Relaxed structures: WSe2

Biaxial strain was applied to WSe2 in the (0001) plane. Positive strain is tensile. The atoms and the rest of the lattice relaxed, so that the only stress is the imposed one.

WSe2 (P63/mmc), +1.2% biaxial strain in the (0001) plane, relaxed in PBE+D3(BJ) (VASP):
{"group": "P6_3/mmc", "cell": {"a": 3.32, "c": 12.732}, "sites": [["Se", "4f", "1/3", "2/3", 0.6187], ["W", "2c", "1/3", "2/3", 0.25]]}

WSe2 (P63/mmc), +1.2% biaxial strain in the (0001) plane, relaxed in r2SCAN+rVV10 (VASP):
{"group": "P6_3/mmc", "cell": {"a": 3.344, "c": 13.103}, "sites": [["Se", "4f", "1/3", "2/3", 0.6238], ["W", "2c", "1/3", "2/3", 0.25]]}

WSe2 (P63/mmc), +1.2% biaxial strain in the (0001) plane, relaxed in optB88-vdW (CP2K):
{"group": "P6_3/mmc", "cell": {"a": 3.381, "c": 13.229}, "sites": [["Se", "4f", "1/3", "2/3", 0.6236], ["W", "2c", "1/3", "2/3", 0.25]]}

WSe2 (P63/mmc), +2.4% biaxial strain in the (0001) plane, relaxed in PBE+D3(BJ) (VASP):
{"group": "P6_3/mmc", "cell": {"a": 3.359, "c": 12.676}, "sites": [["Se", "4f", "1/3", "2/3", 0.6192], ["W", "2c", "1/3", "2/3", 0.25]]}

WSe2 (P63/mmc), +2.4% biaxial strain in the (0001) plane, relaxed in r2SCAN+rVV10 (VASP):
{"group": "P6_3/mmc", "cell": {"a": 3.384, "c": 13.033}, "sites": [["Se", "4f", "1/3", "2/3", 0.6241], ["W", "2c", "1/3", "2/3", 0.25]]}

WSe2 (P63/mmc), +2.4% biaxial strain in the (0001) plane, relaxed in optB88-vdW (CP2K):
{"group": "P6_3/mmc", "cell": {"a": 3.421, "c": 13.155}, "sites": [["Se", "4f", "1/3", "2/3", 0.6239], ["W", "2c", "1/3", "2/3", 0.25]]}

WSe2 (P63/mmc), +3.6% biaxial strain in the (0001) plane, relaxed in PBE+D3(BJ) (VASP):
{"group": "P6_3/mmc", "cell": {"a": 3.399, "c": 12.621}, "sites": [["Se", "4f", "1/3", "2/3", 0.6198], ["W", "2c", "1/3", "2/3", 0.25]]}

WSe2 (P63/mmc), +3.6% biaxial strain in the (0001) plane, relaxed in LDA (GPAW):
{"group": "P6_3/mmc", "cell": {"a": 3.364, "c": 12.583}, "sites": [["Se", "4f", "1/3", "2/3", 0.621], ["W", "2c", "1/3", "2/3", 0.25]]}

WSe2 (P63/mmc), +3.6% biaxial strain in the (0001) plane, relaxed in r2SCAN+rVV10 (VASP):
{"group": "P6_3/mmc", "cell": {"a": 3.424, "c": 12.964}, "sites": [["Se", "4f", "1/3", "2/3", 0.6245], ["W", "2c", "1/3", "2/3", 0.25]]}

WSe2 (P63/mmc), +3.6% biaxial strain in the (0001) plane, relaxed in optB88-vdW (CP2K):
{"group": "P6_3/mmc", "cell": {"a": 3.461, "c": 13.083}, "sites": [["Se", "4f", "1/3", "2/3", 0.6242], ["W", "2c", "1/3", "2/3", 0.25]]}

WSe2 (P63/mmc), +3.6% biaxial strain in the (0001) plane, other dimensions held, relaxed in PBE+D3(BJ) (VASP):
{"group": "P6_3/mmc", "cell": {"a": 3.399, "c": 12.789}, "sites": [["Se", "4f", "1/3", "2/3", 0.6213], ["W", "2c", "1/3", "2/3", 0.25]]}

WSe2 (P63/mmc), +3.6% biaxial strain in the (0001) plane, other dimensions held, relaxed in r2SCAN+rVV10 (VASP):
{"group": "P6_3/mmc", "cell": {"a": 3.424, "c": 13.184}, "sites": [["Se", "4f", "1/3", "2/3", 0.6264], ["W", "2c", "1/3", "2/3", 0.25]]}

WSe2 (P63/mmc), +3.6% biaxial strain in the (0001) plane, other dimensions held, relaxed in optB88-vdW (CP2K):
{"group": "P6_3/mmc", "cell": {"a": 3.461, "c": 13.311}, "sites": [["Se", "4f", "1/3", "2/3", 0.6262], ["W", "2c", "1/3", "2/3", 0.25]]}
